Relaxed structures: VRh3

One point defect at a time was put into VRh3: Rh-on-V antisite; Rh vacancy; N interstitial. The perfect cell has 24 atoms. Its lattice was held, and the atoms relaxed.

VRh3 (P63/mmc), relaxed in r2SCAN+SOC:
{"group": "P6_3/mmc", "cell": {"a": 5.379, "c": 4.283}, "sites": [["Rh", "6h", 0.1674, 0.3349, 0.25], ["V", "2d", "1/3", "2/3", 0.75]]}

A neutral Rh-on-V antisite in VRh3 (P63/mmc), 24-atom cell, relaxed in r2SCAN:
{"group": "R32", "cell": {"a": 9.317, "c": 12.845}, "sites": [["Rh", "3a", 0, 0, 0], ["Rh", "9d", 0, 0.499, 0], ["Rh", "9e", 0, 0.8343, 0.5], ["Rh", "18f", 0.0012, 0.8363, 0.1682], ["Rh", "18f", 0.0019, 0.5004, 0.3337], ["V", "6c", 0, 0, 0.336], ["V", "9e", 0, 0.3328, 0.5]]}

A neutral Rh-on-V antisite in VRh3 (P63/mmc), 24-atom cell, relaxed in PBEsol:
{"group": "R32", "cell": {"a": 9.266, "c": 12.794}, "sites": [["Rh", "3b", 0, 0, 0.5], ["Rh", "9d", 0, 0.8341, 0], ["Rh", "9e", 0, 0.4991, 0.5], ["Rh", "18f", 0.001, 0.8359, 0.6681], ["Rh", "18f", 0.0017, 0.5004, 0.8336], ["V", "6c", 0, 0, 0.1641], ["V", "9d", 0, 0.3328, 0]]}

A neutral Rh-on-V antisite in VRh3 (P63/mmc), 24-atom cell, relaxed in r2SCAN+SOC:
{"group": "R32", "cell": {"a": 9.316, "c": 12.848}, "sites": [["Rh", "3a", 0, 0, 0], ["Rh", "9d", 0, 0.499, 0], ["Rh", "9e", 0, 0.8342, 0.5], ["Rh", "18f", 0.0011, 0.8363, 0.1681], ["Rh", "18f", 0.0019, 0.5004, 0.3336], ["V", "6c", 0, 0, 0.336], ["V", "9e", 0, 0.3327, 0.5]]}

A neutral Rh vacancy in VRh3 (P63/mmc), 24-atom cell, relaxed in r2SCAN:
23
Lattice="2.6895 -4.6584 -4.2816 -5.3791 0 -4.2816 2.6895 4.6584 -4.2816" pbc="T T T"
Rh -1.33 -0.818 -9.594
Rh 1.325 -0.811 -9.606
Rh 0.007 1.548 -9.611
Rh -1.332 -3.831 -7.489
V -2.67 -1.541 -7.499
V 2.67 -1.541 -7.487
Rh -1.351 0.77 -7.492
Rh 1.351 0.77 -7.494
Rh 4.031 0.785 -7.494
Rh -2.696 3.096 -7.489
V 0 3.125 -7.493
V 0.003 -3.075 -5.355
Rh 2.69 -3.112 -5.352
Rh -1.325 -0.811 -5.379
Rh 1.33 -0.818 -5.392
Rh -0.007 1.548 -5.374
V 2.69 1.555 -5.352
Rh 1.325 3.875 -5.359
Rh -4.014 -0.784 -5.345
V -2.692 1.583 -5.349
Rh 0.007 -1.562 -3.215
Rh -1.358 0.827 -3.215
Rh 1.349 0.785 -3.21

A neutral Rh vacancy in VRh3 (P63/mmc), 24-atom cell, relaxed in PBEsol:
23
Lattice="2.6748 -4.6329 -4.2646 -5.3496 0 -4.2646 2.6748 4.6329 -4.2646" pbc="T T T"
Rh -1.321 -0.808 -9.56
Rh 1.318 -0.802 -9.57
Rh 0.007 1.54 -9.576
Rh -1.325 -3.816 -7.461
V -2.659 -1.535 -7.468
V 2.659 -1.535 -7.458
Rh -1.341 0.765 -7.462
Rh 1.341 0.765 -7.464
Rh 4.009 0.779 -7.465
Rh -2.68 3.08 -7.458
V 0 3.106 -7.463
Rh -1.318 -0.802 -5.356
Rh 1.321 -0.808 -5.366
V 0.001 -3.061 -5.332
Rh 2.675 -3.093 -5.331
Rh -3.996 -0.78 -5.325
Rh -0.007 1.54 -5.349
V 2.675 1.544 -5.331
V -2.676 1.572 -5.329
Rh 1.321 3.853 -5.336
Rh 0.005 -1.553 -3.203
Rh -1.349 0.817 -3.2
Rh 1.341 0.779 -3.197

A neutral Rh vacancy in VRh3 (P63/mmc), 24-atom cell, relaxed in r2SCAN+SOC:
23
Lattice="2.6893 -4.6579 -4.2825 -5.3785 0 -4.2825 2.6893 4.6579 -4.2825" pbc="T T T"
Rh -1.329 -0.817 -9.597
Rh 1.325 -0.81 -9.609
Rh 0.008 1.547 -9.613
Rh -1.331 -3.832 -7.492
V -2.673 -1.542 -7.501
V 2.673 -1.542 -7.488
Rh -1.351 0.769 -7.494
Rh 1.351 0.769 -7.495
Rh 4.03 0.785 -7.495
Rh -2.695 3.096 -7.49
V 0 3.125 -7.494
V 0.004 -3.075 -5.355
Rh 2.689 -3.113 -5.353
Rh -1.325 -0.81 -5.38
Rh 1.329 -0.817 -5.392
Rh -0.008 1.547 -5.375
V -2.693 1.583 -5.351
V 2.689 1.556 -5.353
Rh 1.325 3.874 -5.36
Rh -4.014 -0.784 -5.346
Rh 0.006 -1.562 -3.216
Rh -1.358 0.826 -3.214
Rh 1.348 0.785 -3.211

A neutral N interstitial in VRh3 (P63/mmc), 24-atom cell, relaxed in r2SCAN:
{"group": "P-1", "cell": {"a": 6.875, "b": 6.875, "c": 6.875, "alpha": 85.31, "beta": 85.31, "gamma": 85.31}, "sites": [["N", "1e", 0.5, 0.5, 0], ["Rh", "2i", 0.0816, 0.9177, 0.7509], ["Rh", "2i", 0.0824, 0.7519, 0.4155], ["Rh", "2i", 0.0852, 0.415, 0.2566], ["Rh", "2i", 0.231, 0.5835, 0.9149], ["Rh", "2i", 0.2484, 0.9128, 0.0839], ["Rh", "2i", 0.2528, 0.415, 0.5836], ["Rh", "2i", 0.4066, 0.2355, 0.0888], ["Rh", "2i", 0.4155, 0.7513, 0.5827], ["Rh", "2i", 0.4181, 0.0837, 0.7464], ["V", "2i", 0.0767, 0.246, 0.9149], ["V", "2i", 0.2507, 0.084, 0.4149], ["V", "2i", 0.4119, 0.5858, 0.2596]]}

A neutral N interstitial in VRh3 (P63/mmc), 24-atom cell, relaxed in PBEsol:
{"group": "P-1", "cell": {"a": 6.841, "b": 6.841, "c": 6.841, "alpha": 85.25, "beta": 85.25, "gamma": 85.25}, "sites": [["N", "1g", 0, 0.5, 0.5], ["Rh", "2i", 0.0839, 0.2481, 0.9141], ["Rh", "2i", 0.0854, 0.7673, 0.4154], ["Rh", "2i", 0.0886, 0.4081, 0.2363], ["Rh", "2i", 0.2494, 0.9181, 0.0824], ["Rh", "2i", 0.2532, 0.5821, 0.9164], ["Rh", "2i", 0.2556, 0.0846, 0.4151], ["Rh", "2i", 0.4156, 0.0826, 0.7515], ["Rh", "2i", 0.4167, 0.7476, 0.5847], ["Rh", "2i", 0.4177, 0.5843, 0.2483], ["V", "2i", 0.0851, 0.9224, 0.7538], ["V", "2i", 0.2597, 0.4115, 0.5858], ["V", "2i", 0.4153, 0.2506, 0.0836]]}

A neutral N interstitial in VRh3 (P63/mmc), 24-atom cell, relaxed in r2SCAN+SOC:
{"group": "P-1", "cell": {"a": 6.875, "b": 6.875, "c": 6.875, "alpha": 85.3, "beta": 85.3, "gamma": 85.3}, "sites": [["N", "1e", 0.5, 0.5, 0], ["Rh", "2i", 0.0816, 0.9177, 0.7508], ["Rh", "2i", 0.0824, 0.7519, 0.4156], ["Rh", "2i", 0.0853, 0.415, 0.2565], ["Rh", "2i", 0.2311, 0.5836, 0.9148], ["Rh", "2i", 0.2485, 0.9129, 0.0839], ["Rh", "2i", 0.2528, 0.4149, 0.5835], ["Rh", "2i", 0.4067, 0.2355, 0.0887], ["Rh", "2i", 0.4155, 0.7513, 0.5827], ["Rh", "2i", 0.4182, 0.0835, 0.7464], ["V", "2i", 0.0766, 0.2461, 0.915], ["V", "2i", 0.2507, 0.0839, 0.4149], ["V", "2i", 0.4119, 0.586, 0.2596]]}
